Relaxed structures: CrF5

In CrF5, one Cr atom in 4 was replaced by V, Mo or W. All runs used one cell of 24 atoms, in which the atoms and the lattice relaxed.

CrF5 (Pbcm), spin-polarized, relaxed in rVV10:
{"group": "Pbcm", "cell": {"a": 7.637, "b": 7.555, "c": 5.583}, "sites": [["Cr", "4d", 0.2412, 0.0865, 0.25], ["F", "4c", 0.1521, 0.25, 0], ["F", "4d", 0.0262, 0.0185, 0.25], ["F", "4d", 0.42, 0.2253, 0.25], ["F", "8e", 0.3135, 0.5541, 0.525]]}

V substituting for Cr in CrF5 (Pbcm), 1 in 4, spin-polarized, relaxed in r2SCAN+rVV10 (doubtful):
24
Lattice="0 0 -5.4788 -0.0065 -7.5043 0 -7.54 -0.0073 0" pbc="T T T"
F -6.382 -1.873 -5.466
F -5.182 -4.141 -5.372
F -2.38 -0.38 -5.346
F -0.219 -7.367 -4.109
Cr -1.832 -6.848 -4.109
F -3.164 -5.795 -4.109
F -7.363 -3.613 -4.109
V -5.708 -3.124 -4.109
F -4.346 -2.062 -4.109
F -2.38 -0.38 -2.872
F -5.182 -4.141 -2.846
F -6.382 -1.873 -2.752
F -1.152 -5.641 -2.738
F -5.196 -7.106 -2.605
F -2.357 -3.373 -2.603
F -3.158 -5.453 -1.37
Cr -1.813 -4.418 -1.37
F -0.193 -3.922 -1.37
F -4.388 -1.688 -1.37
Cr -5.725 -0.649 -1.37
F -7.349 -0.171 -1.37
F -5.196 -7.106 -0.135
F -2.357 -3.373 -0.136
F -1.152 -5.641 -0.002

V substituting for Cr in CrF5 (Pbcm), 1 in 4, spin-polarized, relaxed in rVV10:
24
Lattice="0 0 -5.5575 -0.0088 -7.5601 0 -7.7123 -0.0096 0" pbc="T T T"
F -6.516 -1.889 -5.546
F -5.319 -4.205 -5.449
F -2.433 -0.407 -5.426
F -0.244 -7.448 -4.168
Cr -1.88 -6.914 -4.168
F -3.242 -5.856 -4.168
F -7.525 -3.65 -4.168
V -5.843 -3.165 -4.168
F -4.443 -2.111 -4.168
F -5.319 -4.205 -2.887
F -2.433 -0.407 -2.91
F -1.189 -5.684 -2.778
F -6.516 -1.889 -2.79
F -5.315 -7.136 -2.646
F -2.402 -3.37 -2.643
F -3.235 -5.47 -1.389
Cr -1.856 -4.435 -1.389
F -0.21 -3.933 -1.389
F -4.481 -1.683 -1.389
Cr -5.848 -0.64 -1.389
F -7.496 -0.148 -1.389
F -5.315 -7.136 -0.132
F -2.402 -3.37 -0.135
F -1.189 -5.684 -0.001
